Relaxed structures: Sr4PBiS

Hydrostatic pressure was applied to Sr4PBiS. The atoms and the lattice relaxed at each pressure.

Sr4PBiS (I4mm), at 1 GPa, relaxed in HSE06 (VASP):
{"group": "I4mm", "cell": {"a": 5.375, "c": 16.646}, "sites": [["Bi", "2a", 0, 0, 0.2027], ["P", "2a", 0, 0, 0.4646], ["S", "2a", 0, 0, 0.8315], ["Sr", "2a", 0, 0, 0.0121], ["Sr", "2a", 0, 0, 0.6479], ["Sr", "4b", 0, 0.5, 0.3446]]}

Sr4PBiS (I4mm), at 1 GPa, relaxed in PBEsol (VASP):
{"group": "I4mm", "cell": {"a": 5.324, "c": 16.471}, "sites": [["Bi", "2a", 0, 0, 0.2034], ["P", "2a", 0, 0, 0.4638], ["S", "2a", 0, 0, 0.8296], ["Sr", "2a", 0, 0, 0.0119], ["Sr", "2a", 0, 0, 0.6481], ["Sr", "4b", 0, 0.5, 0.3456]]}

Sr4PBiS (I4mm), at 2 GPa, relaxed in HSE06 (VASP):
{"group": "I4mm", "cell": {"a": 5.328, "c": 16.527}, "sites": [["Bi", "2a", 0, 0, 0.2027], ["P", "2a", 0, 0, 0.4647], ["S", "2a", 0, 0, 0.8303], ["Sr", "2a", 0, 0, 0.012], ["Sr", "2a", 0, 0, 0.6481], ["Sr", "4b", 0, 0.5, 0.3451]]}

Sr4PBiS (I4mm), at 2 GPa, relaxed in PBEsol (VASP):
{"group": "I4mm", "cell": {"a": 5.276, "c": 16.36}, "sites": [["Bi", "2a", 0, 0, 0.2034], ["P", "2a", 0, 0, 0.4639], ["S", "2a", 0, 0, 0.8281], ["Sr", "2a", 0, 0, 0.0119], ["Sr", "2a", 0, 0, 0.6481], ["Sr", "4b", 0, 0.5, 0.3463]]}

Sr4PBiS (I4mm), at 2 GPa, relaxed in r2SCAN (VASP):
{"group": "I4mm", "cell": {"a": 5.335, "c": 16.559}, "sites": [["Bi", "2a", 0, 0, 0.2025], ["P", "2a", 0, 0, 0.4648], ["S", "2a", 0, 0, 0.83], ["Sr", "2a", 0, 0, 0.0119], ["Sr", "2a", 0, 0, 0.6483], ["Sr", "4b", 0, 0.5, 0.3452]]}

Sr4PBiS (I4mm), at 3 GPa, relaxed in HSE06 (VASP):
{"group": "I4mm", "cell": {"a": 5.285, "c": 16.422}, "sites": [["Bi", "2a", 0, 0, 0.2027], ["P", "2a", 0, 0, 0.4647], ["S", "2a", 0, 0, 0.8291], ["Sr", "2a", 0, 0, 0.0119], ["Sr", "2a", 0, 0, 0.6482], ["Sr", "4b", 0, 0.5, 0.3456]]}

Sr4PBiS (I4mm), at 3 GPa, relaxed in PBEsol (VASP):
{"group": "I4mm", "cell": {"a": 5.232, "c": 16.262}, "sites": [["Bi", "2a", 0, 0, 0.2034], ["P", "2a", 0, 0, 0.464], ["S", "2a", 0, 0, 0.8266], ["Sr", "2a", 0, 0, 0.0118], ["Sr", "2a", 0, 0, 0.648], ["Sr", "4b", 0, 0.5, 0.347]]}

Sr4PBiS (I4mm), at 3 GPa, relaxed in r2SCAN (VASP):
{"group": "I4mm", "cell": {"a": 5.293, "c": 16.455}, "sites": [["Bi", "2a", 0, 0, 0.2025], ["P", "2a", 0, 0, 0.4648], ["S", "2a", 0, 0, 0.8288], ["Sr", "2a", 0, 0, 0.0119], ["Sr", "2a", 0, 0, 0.6483], ["Sr", "4b", 0, 0.5, 0.3458]]}
